Relaxed structures: GaB4P4Sb

In GaB4P4Sb, every P atom was replaced by N or As. Each began in the structure of GaB4P4Sb, and the atoms and the lattice relaxed within its symmetry.

GaB4P4Sb (Imm2), relaxed in optPBE-vdW (VASP):
{"group": "Imm2", "cell": {"a": 3.438, "b": 3.44, "c": 24.983}, "sites": [["B", "2a", 0, 0, 0.1987], ["B", "2a", 0, 0, 0.4008], ["B", "2a", 0, 0, 0.6098], ["B", "2a", 0, 0, 0.7861], ["Ga", "2a", 0, 0, 0.0047], ["P", "2b", 0, 0.5, 0.1543], ["P", "2b", 0, 0.5, 0.566], ["P", "2b", 0, 0.5, 0.7432], ["P", "2b", 0, 0.5, 0.943], ["Sb", "2b", 0, 0.5, 0.3433]]}

GaB4P4Sb (Imm2), relaxed in r2SCAN+SOC (our DFT code):
{"group": "Imm2", "cell": {"a": 3.411, "b": 3.415, "c": 24.74}, "sites": [["B", "2a", 0, 0, 0.1988], ["B", "2a", 0, 0, 0.4007], ["B", "2a", 0, 0, 0.6095], ["B", "2a", 0, 0, 0.7866], ["Ga", "2a", 0, 0, 0.0045], ["P", "2b", 0, 0.5, 0.1542], ["P", "2b", 0, 0.5, 0.5655], ["P", "2b", 0, 0.5, 0.7435], ["P", "2b", 0, 0.5, 0.9432], ["Sb", "2b", 0, 0.5, 0.3435]]}

GaB4P4Sb (Imm2), relaxed in HSE06 (our DFT code):
{"group": "Imm2", "cell": {"a": 3.401, "b": 3.407, "c": 24.712}, "sites": [["B", "2b", 0, 0.5, 0.1989], ["B", "2b", 0, 0.5, 0.4002], ["B", "2b", 0, 0.5, 0.6098], ["B", "2b", 0, 0.5, 0.7866], ["Ga", "2b", 0, 0.5, 0.0043], ["P", "2a", 0, 0, 0.1545], ["P", "2a", 0, 0, 0.566], ["P", "2a", 0, 0, 0.7436], ["P", "2a", 0, 0, 0.9426], ["Sb", "2a", 0, 0, 0.3434]]}

GaB4P4Sb (Imm2), relaxed in HISS (our DFT code):
{"group": "Imm2", "cell": {"a": 3.389, "b": 3.395, "c": 24.594}, "sites": [["B", "2a", 0, 0, 0.1989], ["B", "2a", 0, 0, 0.4002], ["B", "2a", 0, 0, 0.6096], ["B", "2a", 0, 0, 0.7869], ["Ga", "2a", 0, 0, 0.0043], ["P", "2b", 0, 0.5, 0.1543], ["P", "2b", 0, 0.5, 0.5656], ["P", "2b", 0, 0.5, 0.7437], ["P", "2b", 0, 0.5, 0.9429], ["Sb", "2b", 0, 0.5, 0.3436]]}

GaB4P4Sb (Imm2), relaxed in LDA (CP2K):
{"group": "Imm2", "cell": {"a": 3.377, "b": 3.378, "c": 24.473}, "sites": [["B", "2a", 0, 0, 0.2136], ["B", "2a", 0, 0, 0.3902], ["B", "2a", 0, 0, 0.5994], ["B", "2a", 0, 0, 0.8012], ["Ga", "2a", 0, 0, 0.9953], ["P", "2b", 0, 0.5, 0.3456], ["P", "2b", 0, 0.5, 0.5573], ["P", "2b", 0, 0.5, 0.7567], ["P", "2b", 0, 0.5, 0.9339], ["Sb", "2b", 0, 0.5, 0.1568]]}

GaB4N4Sb (Imm2), unstable to distortion according to a learned potential, relaxed in PBEsol (our DFT code):
{"group": "Imm2", "cell": {"a": 2.69, "b": 2.694, "c": 25.432}, "sites": [["B", "2a", 0, 0, 0.2531], ["B", "2a", 0, 0, 0.39], ["B", "2a", 0, 0, 0.5593], ["B", "2a", 0, 0, 0.8206], ["Ga", "2a", 0, 0, 0.9754], ["N", "2b", 0, 0.5, 0.3547], ["N", "2b", 0, 0.5, 0.5292], ["N", "2b", 0, 0.5, 0.7854], ["N", "2b", 0, 0.5, 0.9229], ["Sb", "2b", 0, 0.5, 0.1593]]}

GaB4N4Sb (Imm2), unstable to distortion according to a learned potential, relaxed in optPBE-vdW (VASP):
{"group": "Imm2", "cell": {"a": 2.721, "b": 2.726, "c": 25.792}, "sites": [["B", "2a", 0, 0, 0.2537], ["B", "2a", 0, 0, 0.39], ["B", "2a", 0, 0, 0.5588], ["B", "2a", 0, 0, 0.8209], ["Ga", "2a", 0, 0, 0.975], ["N", "2b", 0, 0.5, 0.3548], ["N", "2b", 0, 0.5, 0.5288], ["N", "2b", 0, 0.5, 0.7859], ["N", "2b", 0, 0.5, 0.9227], ["Sb", "2b", 0, 0.5, 0.1594]]}

GaB4N4Sb (Imm2), unstable to distortion according to a learned potential, relaxed in r2SCAN+SOC (our DFT code):
{"group": "Imm2", "cell": {"a": 2.699, "b": 2.704, "c": 25.516}, "sites": [["B", "2b", 0, 0.5, 0.2534], ["B", "2b", 0, 0.5, 0.3903], ["B", "2b", 0, 0.5, 0.5586], ["B", "2b", 0, 0.5, 0.821], ["Ga", "2b", 0, 0.5, 0.9751], ["N", "2a", 0, 0, 0.3551], ["N", "2a", 0, 0, 0.5281], ["N", "2a", 0, 0, 0.786], ["N", "2a", 0, 0, 0.9234], ["Sb", "2a", 0, 0, 0.1589]]}

GaB4N4Sb (Imm2), unstable to distortion according to a learned potential, relaxed in HSE06 (our DFT code):
{"group": "Imm2", "cell": {"a": 2.683, "b": 2.692, "c": 25.452}, "sites": [["B", "2a", 0, 0, 0.2535], ["B", "2a", 0, 0, 0.3901], ["B", "2a", 0, 0, 0.5588], ["B", "2a", 0, 0, 0.821], ["Ga", "2a", 0, 0, 0.9751], ["N", "2b", 0, 0.5, 0.3551], ["N", "2b", 0, 0.5, 0.5282], ["N", "2b", 0, 0.5, 0.786], ["N", "2b", 0, 0.5, 0.9233], ["Sb", "2b", 0, 0.5, 0.159]]}

GaB4N4Sb (Imm2), unstable to distortion according to a learned potential, relaxed in HISS (our DFT code):
{"group": "Imm2", "cell": {"a": 2.674, "b": 2.679, "c": 25.342}, "sites": [["B", "2b", 0, 0.5, 0.2536], ["B", "2b", 0, 0.5, 0.3904], ["B", "2b", 0, 0.5, 0.5586], ["B", "2b", 0, 0.5, 0.8212], ["Ga", "2b", 0, 0.5, 0.9751], ["N", "2a", 0, 0, 0.3554], ["N", "2a", 0, 0, 0.5275], ["N", "2a", 0, 0, 0.7863], ["N", "2a", 0, 0, 0.9237], ["Sb", "2a", 0, 0, 0.1583]]}

GaB4N4Sb (Imm2), unstable to distortion according to a learned potential, relaxed in LDA (CP2K):
{"group": "Imm2", "cell": {"a": 2.674, "b": 2.678, "c": 25.363}, "sites": [["B", "2b", 0, 0.5, 0.2535], ["B", "2b", 0, 0.5, 0.39], ["B", "2b", 0, 0.5, 0.559], ["B", "2b", 0, 0.5, 0.8207], ["Ga", "2b", 0, 0.5, 0.9752], ["N", "2a", 0, 0, 0.3547], ["N", "2a", 0, 0, 0.5291], ["N", "2a", 0, 0, 0.7856], ["N", "2a", 0, 0, 0.9228], ["Sb", "2a", 0, 0, 0.1593]]}

GaB4As4Sb (Imm2), relaxed in PBEsol (our DFT code):
{"group": "Imm2", "cell": {"a": 3.538, "b": 3.542, "c": 25.555}, "sites": [["As", "2b", 0, 0.5, 0.1549], ["As", "2b", 0, 0.5, 0.5644], ["As", "2b", 0, 0.5, 0.7457], ["As", "2b", 0, 0.5, 0.9413], ["B", "2a", 0, 0, 0.2003], ["B", "2a", 0, 0, 0.3968], ["B", "2a", 0, 0, 0.6093], ["B", "2a", 0, 0, 0.7907], ["Ga", "2a", 0, 0, 0.0029], ["Sb", "2b", 0, 0.5, 0.3437]]}

GaB4As4Sb (Imm2), relaxed in optPBE-vdW (VASP):
{"group": "Imm2", "cell": {"a": 3.597, "b": 3.602, "c": 25.986}, "sites": [["As", "2b", 0, 0.5, 0.1549], ["As", "2b", 0, 0.5, 0.5643], ["As", "2b", 0, 0.5, 0.7459], ["As", "2b", 0, 0.5, 0.9413], ["B", "2a", 0, 0, 0.2003], ["B", "2a", 0, 0, 0.3966], ["B", "2a", 0, 0, 0.6093], ["B", "2a", 0, 0, 0.7909], ["Ga", "2a", 0, 0, 0.0028], ["Sb", "2b", 0, 0.5, 0.3437]]}

GaB4As4Sb (Imm2), relaxed in r2SCAN+SOC (our DFT code):
{"group": "Imm2", "cell": {"a": 3.553, "b": 3.557, "c": 25.634}, "sites": [["As", "2a", 0, 0, 0.1547], ["As", "2a", 0, 0, 0.5639], ["As", "2a", 0, 0, 0.7459], ["As", "2a", 0, 0, 0.9417], ["B", "2b", 0, 0.5, 0.2002], ["B", "2b", 0, 0.5, 0.397], ["B", "2b", 0, 0.5, 0.609], ["B", "2b", 0, 0.5, 0.791], ["Ga", "2b", 0, 0.5, 0.0028], ["Sb", "2a", 0, 0, 0.344]]}

GaB4As4Sb (Imm2), relaxed in HSE06 (our DFT code):
{"group": "Imm2", "cell": {"a": 3.543, "b": 3.548, "c": 25.602}, "sites": [["As", "2b", 0, 0.5, 0.1549], ["As", "2b", 0, 0.5, 0.5644], ["As", "2b", 0, 0.5, 0.7459], ["As", "2b", 0, 0.5, 0.9411], ["B", "2a", 0, 0, 0.2004], ["B", "2a", 0, 0, 0.3966], ["B", "2a", 0, 0, 0.6093], ["B", "2a", 0, 0, 0.7909], ["Ga", "2a", 0, 0, 0.0027], ["Sb", "2b", 0, 0.5, 0.3437]]}

GaB4As4Sb (Imm2), relaxed in HISS (our DFT code):
{"group": "Imm2", "cell": {"a": 3.527, "b": 3.532, "c": 25.463}, "sites": [["As", "2b", 0, 0.5, 0.1548], ["As", "2b", 0, 0.5, 0.5641], ["As", "2b", 0, 0.5, 0.7459], ["As", "2b", 0, 0.5, 0.9414], ["B", "2a", 0, 0, 0.2003], ["B", "2a", 0, 0, 0.3967], ["B", "2a", 0, 0, 0.6091], ["B", "2a", 0, 0, 0.791], ["Ga", "2a", 0, 0, 0.0027], ["Sb", "2b", 0, 0.5, 0.3439]]}

GaB4As4Sb (Imm2), relaxed in LDA (CP2K):
{"group": "Imm2", "cell": {"a": 3.515, "b": 3.519, "c": 25.356}, "sites": [["As", "2a", 0, 0, 0.1549], ["As", "2a", 0, 0, 0.5644], ["As", "2a", 0, 0, 0.7458], ["As", "2a", 0, 0, 0.9412], ["B", "2b", 0, 0.5, 0.2003], ["B", "2b", 0, 0.5, 0.3967], ["B", "2b", 0, 0.5, 0.6093], ["B", "2b", 0, 0.5, 0.7909], ["Ga", "2b", 0, 0.5, 0.0028], ["Sb", "2a", 0, 0, 0.3437]]}

GaB4As4Sb (Imm2), held on the lattice of GaB4P4Sb, relaxed in r2SCAN (our DFT code):
{"group": "Imm2", "cell": {"a": 3.412, "b": 3.415, "c": 24.746}, "sites": [["As", "2b", 0, 0.5, 0.1548], ["As", "2b", 0, 0.5, 0.5644], ["As", "2b", 0, 0.5, 0.7456], ["As", "2b", 0, 0.5, 0.9415], ["B", "2a", 0, 0, 0.2001], ["B", "2a", 0, 0, 0.3974], ["B", "2a", 0, 0, 0.6092], ["B", "2a", 0, 0, 0.7903], ["Ga", "2a", 0, 0, 0.003], ["Sb", "2b", 0, 0.5, 0.3438]]}

GaB4As4Sb (Imm2), held on the lattice of GaB4P4Sb, relaxed in PBEsol (our DFT code):
{"group": "Imm2", "cell": {"a": 3.396, "b": 3.398, "c": 24.639}, "sites": [["As", "2a", 0, 0, 0.3451], ["As", "2a", 0, 0, 0.5589], ["As", "2a", 0, 0, 0.7546], ["As", "2a", 0, 0, 0.935], ["B", "2b", 0, 0.5, 0.21], ["B", "2b", 0, 0.5, 0.3904], ["B", "2b", 0, 0.5, 0.6027], ["B", "2b", 0, 0.5, 0.7999], ["Ga", "2b", 0, 0.5, 0.9968], ["Sb", "2a", 0, 0, 0.1566]]}

GaB4As4Sb (Imm2), held on the lattice of GaB4P4Sb, relaxed in optPBE-vdW (VASP):
{"group": "Imm2", "cell": {"a": 3.438, "b": 3.441, "c": 24.98}, "sites": [["As", "2a", 0, 0, 0.1549], ["As", "2a", 0, 0, 0.5647], ["As", "2a", 0, 0, 0.7455], ["As", "2a", 0, 0, 0.9413], ["B", "2b", 0, 0.5, 0.2002], ["B", "2b", 0, 0.5, 0.3972], ["B", "2b", 0, 0.5, 0.6095], ["B", "2b", 0, 0.5, 0.7901], ["Ga", "2b", 0, 0.5, 0.003], ["Sb", "2a", 0, 0, 0.3436]]}

GaB4As4Sb (Imm2), held on the lattice of GaB4P4Sb, relaxed in r2SCAN+SOC (our DFT code):
{"group": "Imm2", "cell": {"a": 3.412, "b": 3.415, "c": 24.738}, "sites": [["As", "2b", 0, 0.5, 0.1548], ["As", "2b", 0, 0.5, 0.5644], ["As", "2b", 0, 0.5, 0.7456], ["As", "2b", 0, 0.5, 0.9415], ["B", "2a", 0, 0, 0.2001], ["B", "2a", 0, 0, 0.3974], ["B", "2a", 0, 0, 0.6092], ["B", "2a", 0, 0, 0.7903], ["Ga", "2a", 0, 0, 0.003], ["Sb", "2b", 0, 0.5, 0.3438]]}

GaB4As4Sb (Imm2), held on the lattice of GaB4P4Sb, relaxed in HSE06 (our DFT code):
{"group": "Imm2", "cell": {"a": 3.401, "b": 3.407, "c": 24.709}, "sites": [["As", "2a", 0, 0, 0.155], ["As", "2a", 0, 0, 0.5649], ["As", "2a", 0, 0, 0.7457], ["As", "2a", 0, 0, 0.941], ["B", "2b", 0, 0.5, 0.2002], ["B", "2b", 0, 0.5, 0.397], ["B", "2b", 0, 0.5, 0.6095], ["B", "2b", 0, 0.5, 0.7902], ["Ga", "2b", 0, 0.5, 0.0029], ["Sb", "2a", 0, 0, 0.3436]]}

GaB4As4Sb (Imm2), held on the lattice of GaB4P4Sb, relaxed in HISS (our DFT code):
{"group": "Imm2", "cell": {"a": 3.389, "b": 3.395, "c": 24.595}, "sites": [["As", "2a", 0, 0, 0.1549], ["As", "2a", 0, 0, 0.5646], ["As", "2a", 0, 0, 0.7457], ["As", "2a", 0, 0, 0.9412], ["B", "2b", 0, 0.5, 0.2002], ["B", "2b", 0, 0.5, 0.3971], ["B", "2b", 0, 0.5, 0.6093], ["B", "2b", 0, 0.5, 0.7904], ["Ga", "2b", 0, 0.5, 0.0029], ["Sb", "2a", 0, 0, 0.3437]]}

GaB4As4Sb (Imm2), held on the lattice of GaB4P4Sb, relaxed in LDA (CP2K):
{"group": "Imm2", "cell": {"a": 3.378, "b": 3.378, "c": 24.469}, "sites": [["As", "2b", 0, 0.5, 0.345], ["As", "2b", 0, 0.5, 0.559], ["As", "2b", 0, 0.5, 0.7546], ["As", "2b", 0, 0.5, 0.935], ["B", "2a", 0, 0, 0.2098], ["B", "2a", 0, 0, 0.3904], ["B", "2a", 0, 0, 0.603], ["B", "2a", 0, 0, 0.7998], ["Ga", "2a", 0, 0, 0.9969], ["Sb", "2b", 0, 0.5, 0.1565]]}
